Trigonal Zr2Sn2S5Se3 from first principles

This crystal was built from Hf2Sn2S5Se3 (P3m1; itself made from SnS2 by substitution) by replacing Hf by Zr.

Method
The geometry is from HSE06+D3 (VASP, 450 eV cutoff) under symmetry constraints. Values from r2SCAN+D3(BJ) (VASP) follow a separate relaxation.

Computing times, on virtual CPUs of a shared Intel Xeon server
Method | k-points | One run
HSE06+D3 (VASP) | 4×4×1 | 8.7 min on 8 CPUs
r2SCAN+D3(BJ) (VASP) | 8×8×1 | 4.7 min on 1 CPU
r2SCAN (VASP) | 8×8×1 | 19 min on 1 CPU
TM (VASP) | 8×8×1 | 5 min on 1 CPU
PBE0-1/3 (VASP) | 5×5×1 | 5.6 min on 16 CPUs
One run is the wall time to compute the 12-atom cell from scratch, at fixed geometry with those k-points, plus any analysis of its bands, orbitals and charges, which differs between methods. Semilocal runs correct the energies, forces and stresses of HSE06+D3 (VASP) for a coarse k-mesh, and a single run's time leaves them out.

The formation energy's elemental references include the S8 molecule. HSE06+D3 (VASP): In tests on layered crystals, this functional mostly had a layer's own lattice within 1%, but put the layers 2 to 3% too far apart. The HSE06+D3 k-mesh is coarse, which can put its gap about 0.05 eV off.

Structure
data_Zr2Sn2S5Se3
_symmetry_space_group_name_H-M 'P3m1'
_symmetry_Int_Tables_number 156
_cell_length_a 3.704
_cell_length_b 3.704
_cell_length_c 24.634
_cell_angle_alpha 90
_cell_angle_beta 90
_cell_angle_gamma 120
loop_
_atom_site_label
_atom_site_fract_x
_atom_site_fract_y
_atom_site_fract_z
S1 0.6667 0.3333 0.1905
S2 0.6667 0.3333 0.4414
S3 0.3333 0.6667 0.5575
S4 0.3333 0.6667 0.812
S5 0.6667 0.3333 0.9394
Se1 0.3333 0.6667 0.0616
Se2 0.3333 0.6667 0.3127
Se3 0.6667 0.3333 0.689
Sn1 0 0 0.4994
Sn2 0 0 0.7536
Zr1 0 0 0.9959
Zr2 0 0 0.247

Stability
At 0 K, the machine-learned potential PET-OMat-S+D3(BJ) finds no imaginary vibration in a supercell of 48 atoms.

Properties
Property | Method and value
Band gap (eV) | HSE06+D3 gives 1.28, r2SCAN+D3(BJ) gives 0.85
Formation energy (eV/atom) | r2SCAN+D3(BJ) gives −1.129
Volume per atom (Å³) | HSE06+D3 gives 24.39, r2SCAN+D3(BJ) gives 23.90

In HSE06+D3 the gap is indirect; the valence edge is mainly Se p and S p. PBE0-1/3 typically makes a semiconductor's gap 1.1 eV too wide. The hybrid PBE0-1/3 in the program VASP disagrees on the band gap, giving 2.45 eV. Local-orbital LDA in the program GPAW disagrees on the band gap, giving 0.31 eV.